Relaxed structures: PbCdTe2

In PbCdTe2, every Te atom was replaced by S or Se. Each began in the structure of PbCdTe2, and the atoms and the lattice relaxed within its symmetry.

PbCdSe2 (I4/mcm), unstable to distortion according to a learned potential, relaxed in PBE (VASP):
{"group": "I4/mcm", "cell": {"a": 7.622, "c": 7.14}, "sites": [["Cd", "4b", 0, 0.5, 0.25], ["Pb", "4a", 0, 0, 0.25], ["Se", "8h", 0.191, 0.309, 0.5]]}

PbCdSe2 (I4/mcm), held on the lattice of PbCdTe2, relaxed in r2SCAN (VASP):
{"group": "I4/mcm", "cell": {"a": 8.093, "c": 7.463}, "sites": [["Cd", "4b", 0, 0.5, 0.25], ["Pb", "4a", 0, 0, 0.25], ["Se", "8h", 0.1786, 0.3214, 0.5]]}

PbCdSe2 (I4/mcm), held on the lattice of PbCdTe2, relaxed in PBE (VASP):
{"group": "I4/mcm", "cell": {"a": 8.119, "c": 7.487}, "sites": [["Cd", "4b", 0, 0.5, 0.25], ["Pb", "4a", 0, 0, 0.25], ["Se", "8h", 0.1795, 0.3205, 0.5]]}
